KAuO2 (P21/c)

KAuO2 was modelled from KAgO2 (P21/c; itself made from LiAgO2 by substitution) by replacing Ag by Au.

We optimised the atoms and lattice with plane-wave PBEsol in VASP, keeping the symmetry. We then ran the hybrid HSE06 (VASP) and r2SCAN (GPAW) on the result. For comparison we relaxed it with the machine-learned potential SevenNet-l3i5+D3(BJ).

Computing times, on virtual CPUs of a shared server
Method | k-points | One run
PBEsol (VASP) | 4×6×4 | not given
r2SCAN (GPAW) | 4×6×4 | 9.6 min on 2 CPUs
HSE06 (VASP) | 2×4×3 | not given
SevenNet-l3i5+D3(BJ) | n/a | under 1 s on 1 CPU
One run is the wall time to compute the 8-atom cell from scratch, at fixed geometry with those k-points, plus any analysis of its bands, orbitals and charges, which differs between methods.

In PBEsol, the conduction edge lies off the points of symmetry and was only roughly located, which at times puts the electron mass 10% or more off.

data_KAuO2
_symmetry_space_group_name_H-M 'P21/c'
_symmetry_Int_Tables_number 14
_cell_length_a 5.769
_cell_length_b 4.03
_cell_length_c 5.56
_cell_angle_alpha 90
_cell_angle_beta 98.89
_cell_angle_gamma 90
loop_
_atom_site_label
_atom_site_fract_x
_atom_site_fract_y
_atom_site_fract_z
O1 0.1717 0.6719 0.2375
K1 0.5 0 0.5
Au1 0 0 0

K has 4 O at 2.57 Å; Au has 4 O at 2.01 to 2.02 Å.

Band gap (eV): PBEsol gives 0.85, HSE06 gives 2.50, r2SCAN gives 1.25
Formation energy (eV/atom): PBEsol gives −0.791, SevenNet-l3i5+D3(BJ) gives −0.723
Volume per atom (Å³): PBEsol gives 15.96, SevenNet-l3i5+D3(BJ) gives 16.15
Bulk modulus (GPa): PBEsol gives 62, SevenNet-l3i5+D3(BJ) gives 58
Harmonic-mean electron mass (m_e): PBEsol gives 0.805
Harmonic-mean hole mass (m_e): PBEsol gives 1.37
Shear modulus (GPa): PBEsol gives 24, SevenNet-l3i5+D3(BJ) gives 21

In PBEsol the gap is indirect; the valence edge is mainly O p and Au d; the conduction edge is mainly Au d and O p. In GPAW, PBEsol gives a formation energy of −0.689 eV/atom.

At 0 K, PBEsol finds it unstable, with imaginary vibration at the zone centre (down to 56i cm⁻¹).